Relaxed structures: Sr2Zn4AlGe3

One point defect at a time was put into Sr2Zn4AlGe3: Zn vacancy (site 1 of 3); Al-on-Zn antisite (site 1 of 3); Ge vacancy (4-fold site). The perfect cell has 30 atoms. Its lattice was held, and the atoms relaxed.

A neutral Zn vacancy (site 1 of 3) in Sr2Zn4AlGe3 (P-4m2), 30-atom cell, relaxed in r2SCAN:
{"group": "C222", "cell": {"a": 6.075, "b": 18.225, "c": 10.882}, "sites": [["Al", "2c", 0, 0.5, 0.5], ["Al", "4h", 0, 0.1658, 0.5], ["Ge", "2d", 0, 0, 0.5], ["Ge", "4h", 0, 0.3326, 0.5], ["Ge", "4k", 0.25, 0.25, 0.1308], ["Ge", "8l", 0.2486, 0.4167, 0.8714], ["Sr", "4k", 0.25, 0.25, 0.7588], ["Sr", "8l", 0.2456, 0.082, 0.2357], ["Zn", "2b", 0, 0.5, 0], ["Zn", "4g", 0, 0.1637, 0], ["Zn", "4g", 0, 0.3327, 0], ["Zn", "4k", 0.25, 0.25, 0.3603], ["Zn", "8l", 0.2458, 0.4157, 0.6417]]}

A neutral Zn vacancy (site 1 of 3) in Sr2Zn4AlGe3 (P-4m2), 30-atom cell, relaxed in PBEsol:
{"group": "C222", "cell": {"a": 6.02, "b": 18.061, "c": 10.81}, "sites": [["Al", "2c", 0, 0.5, 0.5], ["Al", "4h", 0, 0.1657, 0.5], ["Ge", "2d", 0, 0, 0.5], ["Ge", "4h", 0, 0.3329, 0.5], ["Ge", "4k", 0.25, 0.25, 0.131], ["Ge", "8l", 0.2468, 0.0819, 0.8723], ["Sr", "4k", 0.25, 0.25, 0.7588], ["Sr", "8l", 0.2475, 0.0825, 0.2373], ["Zn", "2b", 0, 0.5, 0], ["Zn", "4g", 0, 0.1644, 0], ["Zn", "4g", 0, 0.3335, 0], ["Zn", "4k", 0.25, 0.25, 0.3602], ["Zn", "8l", 0.2469, 0.4159, 0.6426]]}

A neutral Al-on-Zn antisite (site 1 of 3) in Sr2Zn4AlGe3 (P-4m2), 30-atom cell, relaxed in r2SCAN:
{"group": "C222", "cell": {"a": 6.075, "b": 18.225, "c": 10.882}, "sites": [["Al", "2a", 0, 0, 0], ["Al", "2c", 0, 0.5, 0.5], ["Al", "4h", 0, 0.1672, 0.5], ["Ge", "2d", 0, 0, 0.5], ["Ge", "4h", 0, 0.3333, 0.5], ["Ge", "4k", 0.25, 0.25, 0.1338], ["Ge", "8l", 0.2476, 0.0827, 0.866], ["Sr", "4k", 0.25, 0.25, 0.7556], ["Sr", "8l", 0.2471, 0.4157, 0.2474], ["Zn", "2b", 0, 0.5, 0], ["Zn", "4g", 0, 0.1676, 0], ["Zn", "4g", 0, 0.3334, 0], ["Zn", "4k", 0.25, 0.25, 0.3633], ["Zn", "8l", 0.248, 0.083, 0.6357]]}

A neutral Al-on-Zn antisite (site 1 of 3) in Sr2Zn4AlGe3 (P-4m2), 30-atom cell, relaxed in PBEsol:
{"group": "C222", "cell": {"a": 6.02, "b": 18.061, "c": 10.81}, "sites": [["Al", "2a", 0, 0, 0], ["Al", "2c", 0, 0.5, 0.5], ["Al", "4h", 0, 0.1672, 0.5], ["Ge", "2d", 0, 0, 0.5], ["Ge", "4h", 0, 0.3332, 0.5], ["Ge", "4k", 0.25, 0.25, 0.134], ["Ge", "8l", 0.2488, 0.0831, 0.8653], ["Sr", "4k", 0.25, 0.25, 0.7556], ["Sr", "8l", 0.2477, 0.4159, 0.2472], ["Zn", "2b", 0, 0.5, 0], ["Zn", "4g", 0, 0.1674, 0], ["Zn", "4g", 0, 0.3333, 0], ["Zn", "4k", 0.25, 0.25, 0.3627], ["Zn", "8l", 0.2484, 0.0832, 0.636]]}

A neutral Ge vacancy (4-fold site) in Sr2Zn4AlGe3 (P-4m2), 30-atom cell, relaxed in r2SCAN:
{"group": "C222", "cell": {"a": 6.075, "b": 18.225, "c": 10.882}, "sites": [["Al", "2c", 0, 0.5, 0.5], ["Al", "4h", 0, 0.1657, 0.5], ["Ge", "4h", 0, 0.3293, 0.5], ["Ge", "4k", 0.25, 0.25, 0.1321], ["Ge", "8l", 0.2496, 0.0829, 0.864], ["Sr", "4k", 0.25, 0.25, 0.756], ["Sr", "8l", 0.249, 0.4169, 0.2481], ["Zn", "2a", 0, 0, 0], ["Zn", "2b", 0, 0.5, 0], ["Zn", "4g", 0, 0.1648, 0], ["Zn", "4g", 0, 0.3341, 0], ["Zn", "4k", 0.25, 0.25, 0.3622], ["Zn", "8l", 0.2479, 0.4159, 0.6298]]}

A neutral Ge vacancy (4-fold site) in Sr2Zn4AlGe3 (P-4m2), 30-atom cell, relaxed in PBEsol:
{"group": "C222", "cell": {"a": 6.02, "b": 18.061, "c": 10.81}, "sites": [["Al", "2c", 0, 0.5, 0.5], ["Al", "4h", 0, 0.1658, 0.5], ["Ge", "4h", 0, 0.3304, 0.5], ["Ge", "4k", 0.25, 0.25, 0.1322], ["Ge", "8l", 0.2493, 0.0829, 0.8634], ["Sr", "4k", 0.25, 0.25, 0.7561], ["Sr", "8l", 0.248, 0.4166, 0.247], ["Zn", "2a", 0, 0, 0], ["Zn", "2b", 0, 0.5, 0], ["Zn", "4g", 0, 0.1648, 0], ["Zn", "4g", 0, 0.3342, 0], ["Zn", "4k", 0.25, 0.25, 0.3619], ["Zn", "8l", 0.2485, 0.0828, 0.6301]]}
